Relaxed structures: PdNi3GeSi3

Biaxial strain was applied to PdNi3GeSi3 in the (100) plane. Positive strain is tensile. Indices refer to the conventional cell of the ordered crystal (Pm). The atoms and the rest of the lattice relaxed, so that the only stress is the imposed one.

PdNi3GeSi3 (Pm), -0.75% biaxial strain in the (100) plane, relaxed in PBEsol (VASP):
{"group": "Pm", "cell": {"a": 5.338, "b": 3.346, "c": 5.715, "beta": 90.33}, "sites": [["Ge", "1b", 0.3061, 0.5, 0.9315], ["Ni", "1a", 0.9988, 0, 0.8116], ["Ni", "1b", 0.4989, 0.5, 0.3084], ["Ni", "1b", 0.9835, 0.5, 0.1941], ["Pd", "1a", 0.5127, 0, 0.6784], ["Si", "1a", 0.1753, 0, 0.4093], ["Si", "1a", 0.6898, 0, 0.0935], ["Si", "1b", 0.8349, 0.5, 0.5731]]}

PdNi3GeSi3 (Pm), -1.5% biaxial strain in the (100) plane, relaxed in PBEsol (VASP):
{"group": "Pm", "cell": {"a": 5.383, "b": 3.32, "c": 5.672, "beta": 90.37}, "sites": [["Ge", "1b", 0.3056, 0.5, 0.9318], ["Ni", "1a", 0.9985, 0, 0.8127], ["Ni", "1b", 0.4995, 0.5, 0.3086], ["Ni", "1b", 0.9829, 0.5, 0.1927], ["Pd", "1a", 0.5138, 0, 0.6781], ["Si", "1a", 0.1752, 0, 0.4104], ["Si", "1a", 0.6894, 0, 0.0929], ["Si", "1b", 0.8352, 0.5, 0.5729]]}

PdNi3GeSi3 (Pm), -2.25% biaxial strain in the (100) plane, relaxed in PBEsol (VASP):
{"group": "Pm", "cell": {"a": 5.442, "b": 3.295, "c": 5.629, "beta": 90.43}, "sites": [["Ge", "1b", 0.3044, 0.5, 0.9322], ["Ni", "1a", 0.9976, 0, 0.8138], ["Ni", "1b", 0.5005, 0.5, 0.3086], ["Ni", "1b", 0.9821, 0.5, 0.1914], ["Pd", "1a", 0.5151, 0, 0.6778], ["Si", "1a", 0.1758, 0, 0.4114], ["Si", "1a", 0.689, 0, 0.0923], ["Si", "1b", 0.8355, 0.5, 0.5725]]}

PdNi3GeSi3 (Pm), -2.25% biaxial strain in the (100) plane, other dimensions held, relaxed in PBEsol (VASP):
{"group": "Pm", "cell": {"a": 5.301, "b": 3.295, "c": 5.629, "beta": 90.29}, "sites": [["Ge", "1b", 0.3071, 0.5, 0.9318], ["Ni", "1a", 0.0001, 0, 0.8135], ["Ni", "1b", 0.4973, 0.5, 0.3098], ["Ni", "1b", 0.9818, 0.5, 0.1915], ["Pd", "1a", 0.5144, 0, 0.6776], ["Si", "1a", 0.1743, 0, 0.409], ["Si", "1a", 0.6879, 0, 0.0936], ["Si", "1b", 0.8371, 0.5, 0.5732]]}
